Relaxed structures: SrCaZr2O6

In SrCaZr2O6, every Ca atom was replaced by Ba or Pb. Each began in the structure of SrCaZr2O6, and the atoms and the lattice relaxed within its symmetry.

SrCaZr2O6 (P4/mmm), unstable to distortion according to a learned potential, relaxed in r2SCAN+rVV10 (VASP):
{"group": "P4/mmm", "cell": {"a": 4.124, "c": 8.246}, "sites": [["Ca", "1b", 0, 0, 0.5], ["O", "1c", 0.5, 0.5, 0], ["O", "1d", 0.5, 0.5, 0.5], ["O", "4i", 0, 0.5, 0.254], ["Sr", "1a", 0, 0, 0], ["Zr", "2h", 0.5, 0.5, 0.2521]]}

SrBaZr2O6 (P4/mmm), unstable to distortion according to a learned potential, relaxed in r2SCAN+rVV10 (VASP):
{"group": "P4/mmm", "cell": {"a": 4.168, "c": 8.335}, "sites": [["Ba", "1b", 0, 0, 0.5], ["O", "1c", 0.5, 0.5, 0], ["O", "1d", 0.5, 0.5, 0.5], ["O", "4i", 0, 0.5, 0.2435], ["Sr", "1a", 0, 0, 0], ["Zr", "2h", 0.5, 0.5, 0.2468]]}

SrPbZr2O6 (P4/mmm), unstable to distortion according to a learned potential, relaxed in r2SCAN+rVV10 (VASP):
{"group": "P4/mmm", "cell": {"a": 4.145, "c": 8.294}, "sites": [["O", "1c", 0.5, 0.5, 0], ["O", "1d", 0.5, 0.5, 0.5], ["O", "4i", 0, 0.5, 0.2443], ["Pb", "1b", 0, 0, 0.5], ["Sr", "1a", 0, 0, 0], ["Zr", "2h", 0.5, 0.5, 0.2491]]}

SrPbZr2O6 (P4/mmm), held on the lattice of SrCaZr2O6, relaxed in r2SCAN (VASP):
{"group": "P4/mmm", "cell": {"a": 4.133, "c": 8.264}, "sites": [["O", "1c", 0.5, 0.5, 0], ["O", "1d", 0.5, 0.5, 0.5], ["O", "4i", 0, 0.5, 0.2443], ["Pb", "1b", 0, 0, 0.5], ["Sr", "1a", 0, 0, 0], ["Zr", "2h", 0.5, 0.5, 0.2491]]}

SrPbZr2O6 (P4/mmm), held on the lattice of SrCaZr2O6, relaxed in PBEsol (VASP):
{"group": "P4/mmm", "cell": {"a": 4.117, "c": 8.233}, "sites": [["O", "1c", 0.5, 0.5, 0], ["O", "1d", 0.5, 0.5, 0.5], ["O", "4i", 0, 0.5, 0.2436], ["Pb", "1b", 0, 0, 0.5], ["Sr", "1a", 0, 0, 0], ["Zr", "2h", 0.5, 0.5, 0.2492]]}

SrPbZr2O6 (P4/mmm), held on the lattice of SrCaZr2O6, relaxed in r2SCAN+rVV10 (VASP):
{"group": "P4/mmm", "cell": {"a": 4.124, "c": 8.246}, "sites": [["O", "1c", 0.5, 0.5, 0], ["O", "1d", 0.5, 0.5, 0.5], ["O", "4i", 0, 0.5, 0.2441], ["Pb", "1b", 0, 0, 0.5], ["Sr", "1a", 0, 0, 0], ["Zr", "2h", 0.5, 0.5, 0.2491]]}
